Relaxed structures: HfZr2TaSe8

One point defect at a time was put into HfZr2TaSe8: Se vacancy (site 1 of 4); Se vacancy (site 2 of 4); Zr interstitial. The perfect cell has 24 atoms. Its lattice was held, and the atoms relaxed.

HfZr2TaSe8 (C2/m), relaxed in rVV10:
{"group": "C2/m", "cell": {"a": 25.643, "b": 3.735, "c": 6.482, "beta": 104.62}, "sites": [["Hf", "2a", 0, 0, 0], ["Se", "4i", 0.0641, 0, 0.7243], ["Se", "4i", 0.0646, 0.5, 0.2389], ["Se", "4i", 0.1839, 0.5, 0.0166], ["Se", "4i", 0.1842, 0, 0.518], ["Ta", "2d", 0, 0.5, 0.5], ["Zr", "4i", 0.2497, 0, 0.2497]]}

A neutral Se vacancy (site 1 of 4) in HfZr2TaSe8 (C2/m), 24-atom cell, relaxed in r2SCAN+D3(BJ):
23
Lattice="0 -7.3836 0 1.5778 -3.6918 -6.2119 11.2108 -1.8459 6.1645" pbc="T T T"
Hf 1.638 -7.154 -5.962
Hf 1.642 -3.919 -5.963
Se 2.734 -9.228 -4.753
Se 3.229 -5.537 -4.801
Ta 0.917 -5.54 -3.602
Se 5.509 -11.065 -2.988
Se 5.514 -7.395 -2.992
Se 1.804 -7.263 -1.788
Se 1.801 -3.811 -1.788
Zr 6.828 -9.229 -1.558
Zr 6.793 -5.539 -1.564
Se 8.097 -7.377 -0.125
Se 8.101 -3.7 -0.133
Se 4.732 -9.233 0.095
Se 4.708 -5.535 0.109
Zr 6.003 -7.384 1.54
Zr 6.015 -3.692 1.544
Se 10.65 -9.271 1.646
Se 10.654 -5.497 1.647
Se 7.317 -5.543 2.969
Se 7.303 -1.842 2.976
Ta 11.949 -3.691 3.122
Se 9.958 -3.689 4.735

A neutral Se vacancy (site 1 of 4) in HfZr2TaSe8 (C2/m), 24-atom cell, relaxed in rVV10:
23
Lattice="0 -7.4706 0 1.5972 -3.7353 -6.2817 11.2242 -1.8677 6.2023" pbc="T T T"
Hf 1.65 -3.969 -6.052
Hf 1.649 -7.236 -6.047
Se 2.779 -9.339 -4.826
Se 3.263 -5.599 -4.833
Ta 0.93 -5.619 -3.618
Se 5.503 -11.193 -3.036
Se 5.511 -7.484 -3.041
Se 1.854 -7.351 -1.791
Se 1.837 -3.852 -1.801
Zr 6.854 -9.338 -1.588
Zr 6.812 -5.605 -1.595
Se 8.14 -7.462 -0.138
Se 8.148 -3.744 -0.148
Se 4.719 -9.343 0.077
Se 4.693 -5.599 0.093
Zr 6.01 -7.471 1.542
Zr 6.029 -3.735 1.549
Se 10.633 -9.371 1.631
Se 10.652 -5.58 1.642
Se 7.352 -5.61 2.991
Se 7.337 -1.862 2.998
Ta 11.984 -3.717 3.098
Se 9.941 -3.732 4.74

A neutral Se vacancy (site 2 of 4) in HfZr2TaSe8 (C2/m), 24-atom cell, relaxed in r2SCAN+D3(BJ):
23
Lattice="0 -7.3836 0 1.5778 -3.6918 -6.2119 11.2108 -1.8459 6.1645" pbc="T T T"
Se 2.825 -9.235 -4.743
Se 2.827 -5.532 -4.741
Ta 0.798 -9.227 -3.103
Ta 0.798 -5.54 -3.104
Se 5.507 -11.074 -3.005
Se 5.505 -7.385 -3.005
Se 2.046 -7.383 -1.718
Se 2.056 -3.692 -1.725
Zr 6.775 -9.23 -1.572
Zr 6.781 -5.538 -1.58
Se 8.087 -7.4 -0.131
Se 8.086 -3.677 -0.131
Hf 12.771 -5.537 -0.048
Hf 0.008 -3.692 0.002
Se 4.681 -9.229 0.086
Se 4.71 -5.538 0.096
Zr 5.98 -7.389 1.519
Zr 5.979 -3.688 1.519
Se 10.753 -9.229 1.68
Se 10.737 -5.538 1.689
Se 7.3 -1.847 2.94
Se 9.962 -7.375 4.688
Se 9.964 -3.7 4.688

A neutral Se vacancy (site 2 of 4) in HfZr2TaSe8 (C2/m), 24-atom cell, relaxed in rVV10:
23
Lattice="0 -7.4706 0 1.5972 -3.7353 -6.2817 11.2242 -1.8677 6.2023" pbc="T T T"
Se 2.869 -9.345 -4.798
Se 2.872 -5.596 -4.795
Se 5.513 -11.199 -3.057
Ta 0.805 -9.336 -3.14
Se 5.51 -7.478 -3.057
Ta 0.805 -5.604 -3.139
Se 2.082 -7.47 -1.734
Se 2.094 -3.735 -1.74
Zr 6.79 -9.339 -1.588
Zr 6.822 -5.603 -1.608
Se 8.138 -7.487 -0.143
Hf 12.797 -5.601 -0.083
Se 8.137 -3.72 -0.142
Hf 0.006 -3.736 0.001
Se 4.673 -9.338 0.071
Se 4.702 -5.604 0.088
Zr 5.991 -7.49 1.513
Zr 5.99 -3.717 1.513
Se 10.747 -9.337 1.662
Se 10.728 -5.603 1.671
Se 7.342 -1.869 2.962
Se 9.945 -7.46 4.705
Se 9.946 -3.745 4.705

A neutral Zr interstitial in HfZr2TaSe8 (C2/m), 24-atom cell, relaxed in r2SCAN+D3(BJ):
25
Lattice="0 -7.3836 0 1.5778 -3.6918 -6.2119 11.2108 -1.8459 6.1645" pbc="T T T"
Se 2.879 -9.26 -4.756
Se 2.878 -5.509 -4.757
Ta 0.866 -5.197 -3.16
Ta 0.865 -2.19 -3.159
Se 5.423 -11.06 -2.98
Se 5.412 -7.395 -2.981
Se 1.926 -7.385 -1.863
Zr 6.696 -5.539 -1.612
Se 2.219 -3.694 -1.601
Zr 6.763 -9.227 -1.535
Zr 9.794 -9.23 -0.731
Se 8.068 -7.318 -0.077
Se 8.062 -3.755 -0.076
Hf 0.116 -7.385 -0.013
Hf 0.074 -3.693 -0.005
Se 4.634 -9.221 0.107
Se 4.683 -5.542 0.128
Se 10.692 -5.539 1.49
Zr 5.897 -7.421 1.57
Zr 5.887 -3.652 1.567
Se 10.874 -9.231 1.75
Se 7.296 -5.534 2.946
Se 7.249 -1.848 2.988
Se 10.017 -7.387 4.641
Se 10.018 -3.691 4.641

A neutral Zr interstitial in HfZr2TaSe8 (C2/m), 24-atom cell, relaxed in rVV10:
25
Lattice="0 -7.4706 0 1.5972 -3.7353 -6.2817 11.2242 -1.8677 6.2023" pbc="T T T"
Se 2.939 -9.36 -4.795
Se 2.937 -5.584 -4.795
Ta 0.892 -5.261 -3.19
Ta 0.892 -2.214 -3.188
Se 5.409 -11.191 -3.039
Se 5.393 -7.481 -3.04
Se 1.972 -7.473 -1.866
Zr 6.706 -5.604 -1.656
Zr 6.762 -9.335 -1.579
Se 2.273 -3.738 -1.612
Zr 9.828 -9.34 -0.765
Se 8.095 -7.4 -0.097
Se 8.088 -3.802 -0.096
Hf 0.132 -7.472 0.013
Hf 0.09 -3.737 -0.013
Se 4.607 -9.327 0.081
Se 4.659 -5.609 0.103
Se 10.693 -5.604 1.484
Zr 5.895 -7.511 1.566
Zr 5.881 -3.691 1.562
Se 10.89 -9.341 1.746
Se 7.314 -5.597 2.951
Se 7.276 -1.87 3.001
Se 10.02 -7.49 4.661
Se 10.022 -3.719 4.661
